Relaxed structures: TiRu4NiAl2

One point defect at a time was put into TiRu4NiAl2: Al vacancy; Ru vacancy (14-fold site). The perfect cell has 32 atoms. Its lattice was held, and the atoms relaxed.

A neutral Al vacancy in TiRu4NiAl2 (R-3m), 32-atom cell, relaxed in r2SCAN:
{"group": "R3m", "cell": {"a": 8.439, "c": 20.601}, "sites": [["Al", "3a", 0, 0, 0.25], ["Al", "9b", 0.0006, 0.5003, 0.7501], ["Al", "9b", 0.0011, 0.5005, 0.2494], ["Ni", "3a", 0, 0, 0.0003], ["Ni", "9b", 0.0001, 0.5001, 0.0004], ["Ru", "3a", 0, 0, 0.1228], ["Ru", "3a", 0, 0, 0.3728], ["Ru", "3a", 0, 0, 0.6357], ["Ru", "3a", 0, 0, 0.8767], ["Ru", "9b", 0.0018, 0.5009, 0.6276], ["Ru", "9b", 0.0072, 0.5036, 0.372], ["Ru", "9b", 0.1667, 0.3334, 0.2104], ["Ru", "9b", 0.1692, 0.3384, 0.4549], ["Ti", "3a", 0, 0, 0.5], ["Ti", "9b", 0.0038, 0.5019, 0.4992]]}

A neutral Al vacancy in TiRu4NiAl2 (R-3m), 32-atom cell, relaxed in PBEsol:
{"group": "R3m", "cell": {"a": 8.407, "c": 20.528}, "sites": [["Al", "3a", 0, 0, 0.2502], ["Al", "9b", 0.0005, 0.5003, 0.7499], ["Al", "9b", 0.0014, 0.5007, 0.2495], ["Ni", "3a", 0, 0, 0.0004], ["Ni", "9b", 0.0004, 0.5002, 0.0002], ["Ru", "3a", 0, 0, 0.1229], ["Ru", "3a", 0, 0, 0.373], ["Ru", "3a", 0, 0, 0.6359], ["Ru", "3a", 0, 0, 0.8763], ["Ru", "9b", 0.0001, 0.5, 0.8769], ["Ru", "9b", 0.002, 0.501, 0.6275], ["Ru", "9b", 0.0089, 0.5044, 0.3724], ["Ru", "9b", 0.1698, 0.3396, 0.4548], ["Ti", "3a", 0, 0, 0.5002], ["Ti", "9b", 0.0038, 0.5019, 0.4991]]}

A neutral Ru vacancy (14-fold site) in TiRu4NiAl2 (R-3m), 32-atom cell, relaxed in r2SCAN:
{"group": "R3m", "cell": {"a": 8.439, "c": 20.601}, "sites": [["Al", "3a", 0, 0, 0.2505], ["Al", "3a", 0, 0, 0.758], ["Al", "9b", 0.0034, 0.5017, 0.7493], ["Al", "9b", 0.1698, 0.3397, 0.5817], ["Ni", "3a", 0, 0, 0.5014], ["Ni", "9b", 0.0099, 0.505, 0.5008], ["Ru", "3a", 0, 0, 0.1289], ["Ru", "3a", 0, 0, 0.3777], ["Ru", "3a", 0, 0, 0.623], ["Ru", "9b", 0.0004, 0.5002, 0.6221], ["Ru", "9b", 0.0015, 0.5008, 0.3768], ["Ru", "9b", 0.0051, 0.5026, 0.1266], ["Ru", "9b", 0.1674, 0.3347, 0.2054], ["Ti", "3a", 0, 0, 0.0008], ["Ti", "9b", 0.1682, 0.3364, 0.3332]]}

A neutral Ru vacancy (14-fold site) in TiRu4NiAl2 (R-3m), 32-atom cell, relaxed in PBEsol:
{"group": "R3m", "cell": {"a": 8.407, "c": 20.528}, "sites": [["Al", "3a", 0, 0, 0.2599], ["Al", "3a", 0, 0, 0.7507], ["Al", "9b", 0.004, 0.502, 0.2492], ["Al", "9b", 0.1713, 0.3427, 0.0811], ["Ni", "3a", 0, 0, 0.0016], ["Ni", "9b", 0.0117, 0.5058, 0.0009], ["Ru", "3a", 0, 0, 0.1231], ["Ru", "3a", 0, 0, 0.629], ["Ru", "3a", 0, 0, 0.8778], ["Ru", "9b", 0.002, 0.501, 0.8768], ["Ru", "9b", 0.0067, 0.5033, 0.6261], ["Ru", "9b", 0.1668, 0.3336, 0.4558], ["Ru", "9b", 0.1671, 0.3342, 0.7054], ["Ti", "3a", 0, 0, 0.5004], ["Ti", "9b", 0.1685, 0.3369, 0.8331]]}
